Computed properties of Fe9Ga2Si (I4/mmm)

Fe9Ga2Si was modelled from Fe9Ga2Al (I4/mmm; itself made from Fe3Ga by substitution) by replacing Al by Si.

The geometry is from PBE (GPAW, 550 eV cutoff) under symmetry constraints. Values from the machine-learned potential PET-OMat-S follow a separate relaxation.

Computing times, on virtual CPUs of a shared server
Method | k-points | One run
PBE (GPAW) | 8×8×8 | 16 min on 8 CPUs
PET-OMat-S | n/a | under 1 s on 1 CPU
One run is the wall time to compute the 12-atom cell from scratch, at fixed geometry with those k-points, plus any analysis of its bands, orbitals and charges, which differs between methods.

The density of states is a broadened average over interpolated bands, and can be 20% or more from the value at the Fermi level itself. The spins were started parallel, and another order may lie lower.

data_Fe9Ga2Si
_symmetry_space_group_name_H-M 'I4/mmm'
_symmetry_Int_Tables_number 139
_cell_length_a 3.978
_cell_length_b 3.978
_cell_length_c 17.879
_cell_angle_alpha 90
_cell_angle_beta 90
_cell_angle_gamma 90
loop_
_atom_site_label
_atom_site_fract_x
_atom_site_fract_y
_atom_site_fract_z
Si1 0 0 0.5
Fe1 0 0 0.336
Fe2 0 0.5 0.0787
Fe3 0 0.5 0.25
Fe4 0 0 0
Ga1 0 0 0.1639

At 0 K, PET-OMat-S finds no imaginary vibration in a supercell of 48 atoms.

Formation energy (eV/atom): PBE gives −0.157, PET-OMat-S gives −0.156
Spin moment per atom (μB): PBE gives 1.49
Volume per atom (Å³): PBE gives 11.79, PET-OMat-S gives 11.51
Bulk modulus (GPa): PET-OMat-S gives 128
Density of states within 0.4 eV of E_F (states/eV per atom): PBE gives 0.91

It has no band gap in PBE, and the states at the Fermi level are mainly Fe d.